Relaxed structures: TiNi2Pt

Biaxial strain was applied to TiNi2Pt in the (001) plane. Positive strain is tensile. The atoms and the rest of the lattice relaxed, so that the only stress is the imposed one.

TiNi2Pt (P4/mmm), relaxed in N12 (VASP):
{"group": "P4/mmm", "cell": {"a": 3.693, "c": 3.675}, "sites": [["Ni", "2e", 0, 0.5, 0.5], ["Pt", "1c", 0.5, 0.5, 0], ["Ti", "1a", 0, 0, 0]]}

TiNi2Pt (P4/mmm), -3% biaxial strain in the (001) plane, relaxed in r2SCAN (VASP):
{"group": "P4/mmm", "cell": {"a": 3.599, "c": 3.803}, "sites": [["Ni", "2e", 0, 0.5, 0.5], ["Pt", "1c", 0.5, 0.5, 0], ["Ti", "1a", 0, 0, 0]]}

TiNi2Pt (P4/mmm), -3% biaxial strain in the (001) plane, relaxed in PBEsol (VASP):
{"group": "P4/mmm", "cell": {"a": 3.579, "c": 3.778}, "sites": [["Ni", "2e", 0, 0.5, 0.5], ["Pt", "1c", 0.5, 0.5, 0], ["Ti", "1a", 0, 0, 0]]}

TiNi2Pt (P4/mmm), -3% biaxial strain in the (001) plane, relaxed in N12 (VASP):
{"group": "P4/mmm", "cell": {"a": 3.582, "c": 3.786}, "sites": [["Ni", "2e", 0, 0.5, 0.5], ["Pt", "1c", 0.5, 0.5, 0], ["Ti", "1a", 0, 0, 0]]}

TiNi2Pt (P4/mmm), -1.5% biaxial strain in the (001) plane, relaxed in r2SCAN (VASP):
{"group": "P4/mmm", "cell": {"a": 3.655, "c": 3.749}, "sites": [["Ni", "2e", 0, 0.5, 0.5], ["Pt", "1c", 0.5, 0.5, 0], ["Ti", "1a", 0, 0, 0]]}

TiNi2Pt (P4/mmm), -1.5% biaxial strain in the (001) plane, relaxed in PBEsol (VASP):
{"group": "P4/mmm", "cell": {"a": 3.635, "c": 3.725}, "sites": [["Ni", "2e", 0, 0.5, 0.5], ["Pt", "1c", 0.5, 0.5, 0], ["Ti", "1a", 0, 0, 0]]}

TiNi2Pt (P4/mmm), -1.5% biaxial strain in the (001) plane, relaxed in N12 (VASP):
{"group": "P4/mmm", "cell": {"a": 3.638, "c": 3.732}, "sites": [["Ni", "2e", 0, 0.5, 0.5], ["Pt", "1c", 0.5, 0.5, 0], ["Ti", "1a", 0, 0, 0]]}

TiNi2Pt (P4/mmm), +1.5% biaxial strain in the (001) plane, relaxed in r2SCAN (VASP):
{"group": "P4/mmm", "cell": {"a": 3.766, "c": 3.636}, "sites": [["Ni", "2e", 0, 0.5, 0.5], ["Pt", "1c", 0.5, 0.5, 0], ["Ti", "1a", 0, 0, 0]]}

TiNi2Pt (P4/mmm), +1.5% biaxial strain in the (001) plane, relaxed in PBEsol (VASP):
{"group": "P4/mmm", "cell": {"a": 3.745, "c": 3.614}, "sites": [["Ni", "2e", 0, 0.5, 0.5], ["Pt", "1c", 0.5, 0.5, 0], ["Ti", "1a", 0, 0, 0]]}

TiNi2Pt (P4/mmm), +1.5% biaxial strain in the (001) plane, relaxed in N12 (VASP):
{"group": "P4/mmm", "cell": {"a": 3.748, "c": 3.616}, "sites": [["Ni", "2e", 0, 0.5, 0.5], ["Pt", "1c", 0.5, 0.5, 0], ["Ti", "1a", 0, 0, 0]]}

TiNi2Pt (P4/mmm), +3% biaxial strain in the (001) plane, relaxed in r2SCAN (VASP):
{"group": "P4/mmm", "cell": {"a": 3.822, "c": 3.576}, "sites": [["Ni", "2e", 0, 0.5, 0.5], ["Pt", "1c", 0.5, 0.5, 0], ["Ti", "1a", 0, 0, 0]]}

TiNi2Pt (P4/mmm), +3% biaxial strain in the (001) plane, relaxed in PBEsol (VASP):
{"group": "P4/mmm", "cell": {"a": 3.801, "c": 3.555}, "sites": [["Ni", "2e", 0, 0.5, 0.5], ["Pt", "1c", 0.5, 0.5, 0], ["Ti", "1a", 0, 0, 0]]}

TiNi2Pt (P4/mmm), +3% biaxial strain in the (001) plane, relaxed in N12 (VASP):
{"group": "P4/mmm", "cell": {"a": 3.804, "c": 3.557}, "sites": [["Ni", "2e", 0, 0.5, 0.5], ["Pt", "1c", 0.5, 0.5, 0], ["Ti", "1a", 0, 0, 0]]}

TiNi2Pt (P4/mmm), +3% biaxial strain in the (001) plane, other dimensions held, relaxed in r2SCAN (VASP):
{"group": "P4/mmm", "cell": {"a": 3.822, "c": 3.695}, "sites": [["Ni", "2e", 0, 0.5, 0.5], ["Pt", "1c", 0.5, 0.5, 0], ["Ti", "1a", 0, 0, 0]]}

TiNi2Pt (P4/mmm), +3% biaxial strain in the (001) plane, other dimensions held, relaxed in PBEsol (VASP):
{"group": "P4/mmm", "cell": {"a": 3.801, "c": 3.671}, "sites": [["Ni", "2e", 0, 0.5, 0.5], ["Pt", "1c", 0.5, 0.5, 0], ["Ti", "1a", 0, 0, 0]]}

TiNi2Pt (P4/mmm), +3% biaxial strain in the (001) plane, other dimensions held, relaxed in N12 (VASP):
{"group": "P4/mmm", "cell": {"a": 3.804, "c": 3.675}, "sites": [["Ni", "2e", 0, 0.5, 0.5], ["Pt", "1c", 0.5, 0.5, 0], ["Ti", "1a", 0, 0, 0]]}
